Relaxed structures: BaCaAg2As2

A uniaxial stress strained BaCaAg2As2 along [11-20]. Positive strain is tensile. Indices refer to the conventional cell of the ordered crystal (P-3m1). The atoms and the rest of the lattice relaxed, so that the only stress is the imposed one.

BaCaAg2As2 (P-3m1), relaxed in PBEsol (GPAW):
{"group": "P-3m1", "cell": {"a": 4.507, "c": 8.205}, "sites": [["Ag", "2d", "1/3", "2/3", 0.2899], ["As", "2d", "1/3", "2/3", 0.7308], ["Ba", "1a", 0, 0, 0], ["Ca", "1b", 0, 0, 0.5]]}

BaCaAg2As2 (P-3m1), relaxed in BEEF-vdW (VASP):
{"group": "P-3m1", "cell": {"a": 4.633, "c": 8.384}, "sites": [["Ag", "2d", "1/3", "2/3", 0.2888], ["As", "2d", "1/3", "2/3", 0.7342], ["Ba", "1a", 0, 0, 0], ["Ca", "1b", 0, 0, 0.5]]}

BaCaAg2As2 (P-3m1), -1.5% uniaxial strain along [11-20], relaxed in HSE06 (VASP):
{"group": "C2/m", "cell": {"a": 7.937, "b": 4.49, "c": 8.365, "beta": 90.4}, "sites": [["Ag", "4i", 0.1672, 0.5, 0.2872], ["As", "4i", 0.1642, 0.5, 0.7323], ["Ba", "2a", 0, 0, 0], ["Ca", "2c", 0, 0, 0.5]]}

BaCaAg2As2 (P-3m1), -1.5% uniaxial strain along [11-20], relaxed in PBEsol (GPAW):
{"group": "C2/m", "cell": {"a": 7.847, "b": 4.439, "c": 8.245, "beta": 90.4}, "sites": [["Ag", "4i", 0.1666, 0.5, 0.289], ["As", "4i", 0.1647, 0.5, 0.7311], ["Ba", "2a", 0, 0, 0], ["Ca", "2c", 0, 0, 0.5]]}

BaCaAg2As2 (P-3m1), -1.5% uniaxial strain along [11-20], relaxed in r2SCAN (VASP):
{"group": "C2/m", "cell": {"a": 7.918, "b": 4.48, "c": 8.369, "beta": 90.39}, "sites": [["Ag", "4i", 0.1668, 0.5, 0.2872], ["As", "4i", 0.1646, 0.5, 0.7312], ["Ba", "2a", 0, 0, 0], ["Ca", "2c", 0, 0, 0.5]]}

BaCaAg2As2 (P-3m1), -1.5% uniaxial strain along [11-20], relaxed in BEEF-vdW (VASP):
{"group": "C2/m", "cell": {"a": 8.075, "b": 4.564, "c": 8.414, "beta": 90.5}, "sites": [["Ag", "4i", 0.1674, 0.5, 0.2882], ["As", "4i", 0.1638, 0.5, 0.7344], ["Ba", "2a", 0, 0, 0], ["Ca", "2c", 0, 0, 0.5]]}

BaCaAg2As2 (P-3m1), -0.75% uniaxial strain along [11-20], relaxed in HSE06 (VASP):
{"group": "C2/m", "cell": {"a": 7.916, "b": 4.524, "c": 8.347, "beta": 90.2}, "sites": [["Ag", "4i", 0.167, 0.5, 0.2875], ["As", "4i", 0.1655, 0.5, 0.7322], ["Ba", "2a", 0, 0, 0], ["Ca", "2c", 0, 0, 0.5]]}

BaCaAg2As2 (P-3m1), -0.75% uniaxial strain along [11-20], relaxed in PBEsol (GPAW):
{"group": "C2/m", "cell": {"a": 7.827, "b": 4.473, "c": 8.224, "beta": 90.2}, "sites": [["Ag", "4i", 0.1666, 0.5, 0.2895], ["As", "4i", 0.1657, 0.5, 0.731], ["Ba", "2a", 0, 0, 0], ["Ca", "2c", 0, 0, 0.5]]}

BaCaAg2As2 (P-3m1), -0.75% uniaxial strain along [11-20], relaxed in r2SCAN (VASP):
{"group": "C2/m", "cell": {"a": 7.897, "b": 4.514, "c": 8.351, "beta": 90.19}, "sites": [["Ag", "4i", 0.1668, 0.5, 0.2875], ["As", "4i", 0.1657, 0.5, 0.7311], ["Ba", "2a", 0, 0, 0], ["Ca", "2c", 0, 0, 0.5]]}

BaCaAg2As2 (P-3m1), -0.75% uniaxial strain along [11-20], relaxed in BEEF-vdW (VASP):
{"group": "C2/m", "cell": {"a": 8.05, "b": 4.599, "c": 8.398, "beta": 90.24}, "sites": [["Ag", "4i", 0.167, 0.5, 0.2885], ["As", "4i", 0.1652, 0.5, 0.7343], ["Ba", "2a", 0, 0, 0], ["Ca", "2c", 0, 0, 0.5]]}

BaCaAg2As2 (P-3m1), +0.75% uniaxial strain along [11-20], relaxed in HSE06 (VASP):
{"group": "C2/m", "cell": {"a": 7.877, "b": 4.592, "c": 8.318, "beta": 90.19}, "sites": [["Ag", "4i", 0.1664, 0.5, 0.7117], ["As", "4i", 0.1678, 0.5, 0.268], ["Ba", "2a", 0, 0, 0], ["Ca", "2c", 0, 0, 0.5]]}

BaCaAg2As2 (P-3m1), +0.75% uniaxial strain along [11-20], relaxed in PBEsol (GPAW):
{"group": "C2/m", "cell": {"a": 7.786, "b": 4.54, "c": 8.186, "beta": 90.19}, "sites": [["Ag", "4i", 0.1667, 0.5, 0.7096], ["As", "4i", 0.1676, 0.5, 0.2693], ["Ba", "2a", 0, 0, 0], ["Ca", "2c", 0, 0, 0.5]]}

BaCaAg2As2 (P-3m1), +0.75% uniaxial strain along [11-20], relaxed in r2SCAN (VASP):
{"group": "C2/m", "cell": {"a": 7.858, "b": 4.582, "c": 8.317, "beta": 90.19}, "sites": [["Ag", "4i", 0.1665, 0.5, 0.7118], ["As", "4i", 0.1677, 0.5, 0.2691], ["Ba", "2a", 0, 0, 0], ["Ca", "2c", 0, 0, 0.5]]}

BaCaAg2As2 (P-3m1), +0.75% uniaxial strain along [11-20], relaxed in BEEF-vdW (VASP):
{"group": "C2/m", "cell": {"a": 8.002, "b": 4.668, "c": 8.37, "beta": 90.24}, "sites": [["Ag", "4i", 0.1663, 0.5, 0.7109], ["As", "4i", 0.168, 0.5, 0.2658], ["Ba", "2a", 0, 0, 0], ["Ca", "2c", 0, 0, 0.5]]}

BaCaAg2As2 (P-3m1), +1.5% uniaxial strain along [11-20], relaxed in HSE06 (VASP):
{"group": "C2/m", "cell": {"a": 7.859, "b": 4.626, "c": 8.302, "beta": 90.37}, "sites": [["Ag", "4i", 0.1661, 0.5, 0.7112], ["As", "4i", 0.1688, 0.5, 0.2681], ["Ba", "2a", 0, 0, 0], ["Ca", "2c", 0, 0, 0.5]]}

BaCaAg2As2 (P-3m1), +1.5% uniaxial strain along [11-20], relaxed in PBEsol (GPAW):
{"group": "C2/m", "cell": {"a": 7.769, "b": 4.574, "c": 8.167, "beta": 90.36}, "sites": [["Ag", "4i", 0.1666, 0.5, 0.7091], ["As", "4i", 0.1684, 0.5, 0.2694], ["Ba", "2a", 0, 0, 0], ["Ca", "2c", 0, 0, 0.5]]}

BaCaAg2As2 (P-3m1), +1.5% uniaxial strain along [11-20], relaxed in r2SCAN (VASP):
{"group": "C2/m", "cell": {"a": 7.84, "b": 4.616, "c": 8.301, "beta": 90.37}, "sites": [["Ag", "4i", 0.1664, 0.5, 0.7113], ["As", "4i", 0.1686, 0.5, 0.2691], ["Ba", "2a", 0, 0, 0], ["Ca", "2c", 0, 0, 0.5]]}

BaCaAg2As2 (P-3m1), +1.5% uniaxial strain along [11-20], relaxed in BEEF-vdW (VASP):
{"group": "C2/m", "cell": {"a": 7.981, "b": 4.703, "c": 8.356, "beta": 90.46}, "sites": [["Ag", "4i", 0.1659, 0.5, 0.7105], ["As", "4i", 0.1693, 0.5, 0.2658], ["Ba", "2a", 0, 0, 0], ["Ca", "2c", 0, 0, 0.5]]}

BaCaAg2As2 (P-3m1), +1.5% uniaxial strain along [11-20], other dimensions held, relaxed in HSE06 (VASP):
{"group": "C2/m", "cell": {"a": 7.895, "b": 4.626, "c": 8.333, "beta": 90.0}, "sites": [["Ag", "4i", 0.1662, 0.5, 0.7115], ["As", "4i", 0.1684, 0.5, 0.2682], ["Ba", "2a", 0, 0, 0], ["Ca", "2c", 0, 0, 0.5]]}

BaCaAg2As2 (P-3m1), +1.5% uniaxial strain along [11-20], other dimensions held, relaxed in PBEsol (GPAW):
{"group": "C2/m", "cell": {"a": 7.806, "b": 4.574, "c": 8.205, "beta": 90.0}, "sites": [["Ag", "4i", 0.1666, 0.5, 0.7094], ["As", "4i", 0.1681, 0.5, 0.2695], ["Ba", "2a", 0, 0, 0], ["Ca", "2c", 0, 0, 0.5]]}

BaCaAg2As2 (P-3m1), +1.5% uniaxial strain along [11-20], other dimensions held, relaxed in r2SCAN (VASP):
{"group": "C2/m", "cell": {"a": 7.878, "b": 4.616, "c": 8.333, "beta": 90.0}, "sites": [["Ag", "4i", 0.1664, 0.5, 0.7116], ["As", "4i", 0.1681, 0.5, 0.2692], ["Ba", "2a", 0, 0, 0], ["Ca", "2c", 0, 0, 0.5]]}

BaCaAg2As2 (P-3m1), +1.5% uniaxial strain along [11-20], other dimensions held, relaxed in BEEF-vdW (VASP):
{"group": "C2/m", "cell": {"a": 8.025, "b": 4.703, "c": 8.383, "beta": 90.0}, "sites": [["Ag", "4i", 0.1661, 0.5, 0.7108], ["As", "4i", 0.1686, 0.5, 0.2659], ["Ba", "2a", 0, 0, 0], ["Ca", "2c", 0, 0, 0.5]]}
